Hexagonal LiCa2AgP2 from first principles

This crystal was modelled from LiBa2AgP2 (P-6m2) by replacing Ba by Ca.

The geometry is from PBEsol (GPAW, 500 eV cutoff) under symmetry constraints. Single-point runs followed with the hybrid HSE06 (Quantum ESPRESSO). Values from the machine-learned potential SevenNet-0 and r2SCAN (GPAW) follow a separate relaxation.

Computing times, on virtual CPUs of a shared Intel Xeon server
Method | k-points | One run
PBEsol (GPAW) | 7×7×3 | 49 s on 2 CPUs
r2SCAN (GPAW) | 7×7×3 | 5.1 min on 2 CPUs
HSE06 (Quantum ESPRESSO) | 4×4×2 | not given
LC-ωPBE (VASP) | 4×4×2 | not given
SevenNet-0 | n/a | under 1 s on 1 CPU
One run is the wall time to compute the 6-atom cell from scratch, at fixed geometry with those k-points, plus any analysis of its bands, orbitals and charges, which differs between methods. Semilocal runs correct the energies, forces and stresses of LC-ωPBE (VASP) for a coarse k-mesh, and a single run's time leaves them out.

A machine-learned potential finds that this structure, once disturbed, distorts and gains at least 37 meV per atom. The formation energy's elemental references include orthorhombic P.

Property | PBEsol | HSE06 | SevenNet-0 | r2SCAN
Band gap (eV) | 0.48 | 1.18 | n/a | 0.81
Formation energy (eV/atom) | −0.894 | n/a | −0.883 | −1.000
Volume per atom (Å³) | 19.62 | n/a | 20.31 | 20.23
Bulk modulus (GPa) | 62 | n/a | 59 | 61
Harmonic-mean electron mass (m_e) | 0.438 | n/a | n/a | 0.452
Harmonic-mean hole mass (m_e) | 0.14 | n/a | n/a | 0.16
Shear modulus (GPa) | 41 | n/a | 24 | 40

In PBEsol the gap is indirect; the valence edge is mainly P p and Ag d. LC-ωPBE typically makes a semiconductor's gap 4.5 eV too wide. The hybrid LC-ωPBE in the program VASP disagrees on the band gap, giving 5.49 eV.

At 0 K, PBEsol finds no imaginary vibration at the zone centre, though local-orbital PBEsol in the program SIESTA finds it unstable, with imaginary vibration at the zone centre (down to 34i cm⁻¹).

Hexagonal, P-6m2 (No. 187), with a = 4.268 Å, c = 7.461 Å
Li 1a (0, 0, 0)
P 1b (0, 0, 1/2), 1e (2/3, 1/3, 0)
Ag 1f (2/3, 1/3, 1/2)
Ca 2h (1/3, 2/3, 0.247)